Relaxed structures: ScAs

The crystal structure of ScAs was changed from rocksalt to wurtzite, zinc blende or NiAs type. The composition was held, and the atoms and the lattice relaxed within each structure's symmetry.

ScAs (P63/mmc), started as wurtzite, relaxed in PBEsol (GPAW):
{"group": "P6_3/mmc", "cell": {"a": 4.601, "c": 5.331}, "sites": [["As", "2c", "1/3", "2/3", 0.25], ["Sc", "2d", "1/3", "2/3", 0.75]]}

ScAs (P63/mmc), started as wurtzite, relaxed in r2SCAN (VASP):
{"group": "P6_3/mmc", "cell": {"a": 4.644, "c": 5.401}, "sites": [["As", "2c", "1/3", "2/3", 0.25], ["Sc", "2d", "1/3", "2/3", 0.75]]}

ScAs (F-43m), relaxed in PBEsol (GPAW):
{"group": "F-43m", "cell": {"a": 6.04}, "sites": [["As", "4d", 0.25, 0.25, 0.75], ["Sc", "4a", 0, 0, 0]]}

ScAs (F-43m), relaxed in r2SCAN (VASP):
{"group": "F-43m", "cell": {"a": 6.096}, "sites": [["As", "4d", 0.25, 0.25, 0.75], ["Sc", "4a", 0, 0, 0]]}

ScAs (P63/mmc), started as NiAs type, relaxed in PBEsol (GPAW):
{"group": "P6_3/mmc", "cell": {"a": 3.8, "c": 6.542}, "sites": [["As", "2c", "1/3", "2/3", 0.25], ["Sc", "2a", 0, 0, 0]]}
